Relaxed structures: Cd3ZnS4

In Cd3ZnS4, a fraction x of the S atoms was replaced by Te. Every composition used one cell of 8 atoms with 4 of these sites, and the atoms and the lattice relaxed.

Cd3ZnS4 (Pmm2), relaxed in HSE06 (our DFT code):
{"group": "Pmm2", "cell": {"a": 4.064, "b": 8.166, "c": 5.782}, "sites": [["Cd", "1c", 0.5, 0, 0.5006], ["Cd", "2g", 0, 0.2604, 0.0007], ["S", "1a", 0, 0, 0.2393], ["S", "1b", 0, 0.5, 0.282], ["S", "2h", 0.5, 0.2638, 0.7372], ["Zn", "1d", 0.5, 0.5, 0.5023]]}

Cd3ZnS4 (Pmm2), relaxed in PBEsol (our DFT code):
{"group": "Pmm2", "cell": {"a": 4.016, "b": 8.078, "c": 5.721}, "sites": [["Cd", "1c", 0.5, 0, 0.5014], ["Cd", "2g", 0, 0.2611, 0.0009], ["S", "1a", 0, 0, 0.2385], ["S", "1b", 0, 0.5, 0.2839], ["S", "2h", 0.5, 0.2646, 0.7364], ["Zn", "1d", 0.5, 0.5, 0.5018]]}

Cd3ZnS4 (Pmm2), relaxed in r2SCAN (our DFT code):
{"group": "Pmm2", "cell": {"a": 4.047, "b": 8.149, "c": 5.77}, "sites": [["Cd", "1c", 0.5, 0, 0.5014], ["Cd", "2g", 0, 0.2614, 0.001], ["S", "1a", 0, 0, 0.238], ["S", "1b", 0, 0.5, 0.2846], ["S", "2h", 0.5, 0.265, 0.7359], ["Zn", "1d", 0.5, 0.5, 0.5023]]}

Cd3ZnS4 (Pmm2), relaxed in vdW-DF-cx (SIESTA):
{"group": "Pmm2", "cell": {"a": 4.05, "b": 8.143, "c": 5.775}, "sites": [["Cd", "1c", 0.5, 0, 0.5012], ["Cd", "2g", 0, 0.2607, 0.0008], ["S", "1a", 0, 0, 0.239], ["S", "1b", 0, 0.5, 0.2822], ["S", "2h", 0.5, 0.2636, 0.7373], ["Zn", "1d", 0.5, 0.5, 0.5012]]}

Cd3ZnTeS3 (Pmm2), relaxed in PBEsol (our DFT code):
{"group": "Pmm2", "cell": {"a": 4.175, "b": 8.233, "c": 5.905}, "sites": [["Cd", "1c", 0.5, 0, 0.4842], ["Cd", "2g", 0, 0.2421, 0.983], ["S", "1a", 0, 0, 0.243], ["S", "2h", 0.5, 0.2521, 0.7396], ["Te", "1b", 0, 0.5, 0.2828], ["Zn", "1d", 0.5, 0.5, 0.5447]]}

Cd3ZnTeS3 (Pmm2), relaxed in r2SCAN (our DFT code):
{"group": "Pmm2", "cell": {"a": 4.214, "b": 8.3, "c": 5.96}, "sites": [["Cd", "1c", 0.5, 0, 0.4841], ["Cd", "2g", 0, 0.2425, 0.983], ["S", "1a", 0, 0, 0.2427], ["S", "2h", 0.5, 0.2526, 0.7396], ["Te", "1b", 0, 0.5, 0.2836], ["Zn", "1d", 0.5, 0.5, 0.5443]]}

Cd3ZnTe2S2 (Pmm2), relaxed in HSE06 (our DFT code):
{"group": "Pmm2", "cell": {"a": 4.342, "b": 8.608, "c": 6.107}, "sites": [["Cd", "1c", 0.5, 0, 0.5272], ["Cd", "2g", 0, 0.2621, 0.9695], ["S", "2h", 0.5, 0.2642, 0.7403], ["Te", "1a", 0, 0, 0.2399], ["Te", "1b", 0, 0.5, 0.282], ["Zn", "1d", 0.5, 0.5, 0.5312]]}

Cd3ZnTe2S2 (Pmm2), relaxed in PBEsol (our DFT code):
{"group": "Pmm2", "cell": {"a": 4.295, "b": 8.511, "c": 6.034}, "sites": [["Cd", "1c", 0.5, 0, 0.5286], ["Cd", "2g", 0, 0.2628, 0.9688], ["S", "2h", 0.5, 0.2649, 0.7397], ["Te", "1a", 0, 0, 0.2393], ["Te", "1b", 0, 0.5, 0.2838], ["Zn", "1d", 0.5, 0.5, 0.5315]]}

Cd3ZnTe2S2 (Pmm2), relaxed in r2SCAN (our DFT code):
{"group": "Pmm2", "cell": {"a": 4.338, "b": 8.596, "c": 6.08}, "sites": [["Cd", "1c", 0.5, 0, 0.5285], ["Cd", "2g", 0, 0.2632, 0.9689], ["S", "2h", 0.5, 0.2656, 0.7394], ["Te", "1a", 0, 0, 0.239], ["Te", "1b", 0, 0.5, 0.2845], ["Zn", "1d", 0.5, 0.5, 0.5314]]}

Cd3ZnTe2S2 (Pmm2), relaxed in vdW-DF-cx (SIESTA):
{"group": "Pmm2", "cell": {"a": 4.339, "b": 8.593, "c": 6.077}, "sites": [["Cd", "1c", 0.5, 0, 0.5287], ["Cd", "2g", 0, 0.2622, 0.9678], ["S", "2h", 0.5, 0.2636, 0.7406], ["Te", "1a", 0, 0, 0.2395], ["Te", "1b", 0, 0.5, 0.2821], ["Zn", "1d", 0.5, 0.5, 0.5329]]}

Cd3ZnTe3S (Pmm2), relaxed in PBEsol (our DFT code):
{"group": "Pmm2", "cell": {"a": 4.355, "b": 8.903, "c": 6.154}, "sites": [["Cd", "1c", 0.5, 0, 0.5141], ["Cd", "2g", 0, 0.2789, 0.0182], ["S", "1b", 0, 0.5, 0.2794], ["Te", "1a", 0, 0, 0.2336], ["Te", "2h", 0.5, 0.2721, 0.7357], ["Zn", "1d", 0.5, 0.5, 0.4652]]}

Cd3ZnTe3S (Pmm2), relaxed in r2SCAN (our DFT code):
{"group": "Pmm2", "cell": {"a": 4.397, "b": 9.003, "c": 6.206}, "sites": [["Cd", "1c", 0.5, 0, 0.5136], ["Cd", "2g", 0, 0.279, 0.0183], ["S", "1b", 0, 0.5, 0.2795], ["Te", "1a", 0, 0, 0.233], ["Te", "2h", 0.5, 0.2722, 0.7352], ["Zn", "1d", 0.5, 0.5, 0.4668]]}
